Relaxed structures: ScTaN2

In ScTaN2, every Sc atom was replaced by Y or Lu. Each began in the structure of ScTaN2, and the atoms and the lattice relaxed within its symmetry.

ScTaN2 (P63/mmc), relaxed in LDA (GPAW):
{"group": "P6_3/mmc", "cell": {"a": 3.019, "c": 10.413}, "sites": [["N", "4f", "1/3", "2/3", 0.6247], ["Sc", "2a", 0, 0, 0], ["Ta", "2c", "1/3", "2/3", 0.25]]}

ScTaN2 (P63/mmc), relaxed in TM (VASP):
{"group": "P6_3/mmc", "cell": {"a": 3.063, "c": 10.595}, "sites": [["N", "4f", "1/3", "2/3", 0.6246], ["Sc", "2a", 0, 0, 0], ["Ta", "2c", "1/3", "2/3", 0.25]]}

ScTaN2 (P63/mmc), relaxed in r2SCAN+SOC (our DFT code):
{"group": "P6_3/mmc", "cell": {"a": 3.057, "c": 10.589}, "sites": [["N", "4f", "1/3", "2/3", 0.6241], ["Sc", "2a", 0, 0, 0], ["Ta", "2c", "1/3", "2/3", 0.25]]}

ScTaN2 (P63/mmc), relaxed in HSE06 (our DFT code):
{"group": "P6_3/mmc", "cell": {"a": 3.05, "c": 10.551}, "sites": [["N", "4f", "1/3", "2/3", 0.6238], ["Sc", "2a", 0, 0, 0], ["Ta", "2c", "1/3", "2/3", 0.25]]}

YTaN2 (P63/mmc), relaxed in LDA (GPAW):
{"group": "P6_3/mmc", "cell": {"a": 3.125, "c": 10.899}, "sites": [["N", "4f", "1/3", "2/3", 0.6339], ["Ta", "2c", "1/3", "2/3", 0.25], ["Y", "2a", 0, 0, 0]]}

YTaN2 (P63/mmc), relaxed in TM (VASP):
{"group": "P6_3/mmc", "cell": {"a": 3.171, "c": 11.043}, "sites": [["N", "4f", "1/3", "2/3", 0.6334], ["Ta", "2c", "1/3", "2/3", 0.25], ["Y", "2a", 0, 0, 0]]}

YTaN2 (P63/mmc), relaxed in r2SCAN+SOC (our DFT code):
{"group": "P6_3/mmc", "cell": {"a": 3.171, "c": 11.068}, "sites": [["N", "4f", "1/3", "2/3", 0.6331], ["Ta", "2c", "1/3", "2/3", 0.25], ["Y", "2a", 0, 0, 0]]}

YTaN2 (P63/mmc), relaxed in HSE06 (our DFT code):
{"group": "P6_3/mmc", "cell": {"a": 3.162, "c": 11.016}, "sites": [["N", "4f", "1/3", "2/3", 0.633], ["Ta", "2c", "1/3", "2/3", 0.25], ["Y", "2a", 0, 0, 0]]}

LuTaN2 (P63/mmc), relaxed in LDA (GPAW):
{"group": "P6_3/mmc", "cell": {"a": 3.09, "c": 10.729}, "sites": [["Lu", "2a", 0, 0, 0], ["N", "4f", "1/3", "2/3", 0.6303], ["Ta", "2c", "1/3", "2/3", 0.25]]}

LuTaN2 (P63/mmc), relaxed in TM (VASP):
{"group": "P6_3/mmc", "cell": {"a": 3.129, "c": 10.885}, "sites": [["Lu", "2a", 0, 0, 0], ["N", "4f", "1/3", "2/3", 0.6298], ["Ta", "2c", "1/3", "2/3", 0.25]]}

LuTaN2 (P63/mmc), relaxed in r2SCAN+SOC (our DFT code):
{"group": "P6_3/mmc", "cell": {"a": 3.129, "c": 10.873}, "sites": [["Lu", "2a", 0, 0, 0], ["N", "4f", "1/3", "2/3", 0.629], ["Ta", "2c", "1/3", "2/3", 0.25]]}

LuTaN2 (P63/mmc), relaxed in HSE06 (our DFT code):
{"group": "P6_3/mmc", "cell": {"a": 3.129, "c": 10.872}, "sites": [["Lu", "2a", 0, 0, 0], ["N", "4f", "1/3", "2/3", 0.6297], ["Ta", "2c", "1/3", "2/3", 0.25]]}

YTaN2 (P63/mmc), held on the lattice of ScTaN2, relaxed in r2SCAN (our DFT code):
{"group": "P6_3/mmc", "cell": {"a": 3.058, "c": 10.59}, "sites": [["N", "4f", "1/3", "2/3", 0.6327], ["Ta", "2c", "1/3", "2/3", 0.25], ["Y", "2a", 0, 0, 0]]}

YTaN2 (P63/mmc), held on the lattice of ScTaN2, relaxed in PBEsol (our DFT code):
{"group": "P6_3/mmc", "cell": {"a": 3.044, "c": 10.506}, "sites": [["N", "4f", "1/3", "2/3", 0.6332], ["Ta", "2c", "1/3", "2/3", 0.25], ["Y", "2a", 0, 0, 0]]}

YTaN2 (P63/mmc), held on the lattice of ScTaN2, relaxed in LDA (GPAW):
{"group": "P6_3/mmc", "cell": {"a": 3.019, "c": 10.413}, "sites": [["N", "4f", "1/3", "2/3", 0.6331], ["Ta", "2c", "1/3", "2/3", 0.25], ["Y", "2a", 0, 0, 0]]}

YTaN2 (P63/mmc), held on the lattice of ScTaN2, relaxed in TM (VASP):
{"group": "P6_3/mmc", "cell": {"a": 3.063, "c": 10.595}, "sites": [["N", "4f", "1/3", "2/3", 0.6327], ["Ta", "2c", "1/3", "2/3", 0.25], ["Y", "2a", 0, 0, 0]]}

YTaN2 (P63/mmc), held on the lattice of ScTaN2, relaxed in r2SCAN+SOC (our DFT code):
{"group": "P6_3/mmc", "cell": {"a": 3.057, "c": 10.589}, "sites": [["N", "4f", "1/3", "2/3", 0.6327], ["Ta", "2c", "1/3", "2/3", 0.25], ["Y", "2a", 0, 0, 0]]}

YTaN2 (P63/mmc), held on the lattice of ScTaN2, relaxed in HSE06 (our DFT code):
{"group": "P6_3/mmc", "cell": {"a": 3.05, "c": 10.551}, "sites": [["N", "4f", "1/3", "2/3", 0.6325], ["Ta", "2c", "1/3", "2/3", 0.25], ["Y", "2a", 0, 0, 0]]}
